Relaxed structures: Li2O

In Li2O, every O atom was replaced by S, Se or Te. Each began in the structure of Li2O, and the atoms and the lattice relaxed within its symmetry.

Li2O (Fm-3m), relaxed in WC (Quantum ESPRESSO):
{"group": "Fm-3m", "cell": {"a": 4.59}, "sites": [["Li", "8c", 0.25, 0.25, 0.25], ["O", "4a", 0, 0, 0]]}

Li2S (Fm-3m), relaxed in WC (Quantum ESPRESSO):
{"group": "Fm-3m", "cell": {"a": 5.675}, "sites": [["Li", "8c", 0.25, 0.25, 0.25], ["S", "4a", 0, 0, 0]]}

Li2Se (Fm-3m), relaxed in WC (Quantum ESPRESSO):
{"group": "Fm-3m", "cell": {"a": 5.948}, "sites": [["Li", "8c", 0.25, 0.25, 0.25], ["Se", "4a", 0, 0, 0]]}

Li2Te (Fm-3m), relaxed in WC (Quantum ESPRESSO):
{"group": "Fm-3m", "cell": {"a": 6.463}, "sites": [["Li", "8c", 0.25, 0.25, 0.25], ["Te", "4a", 0, 0, 0]]}
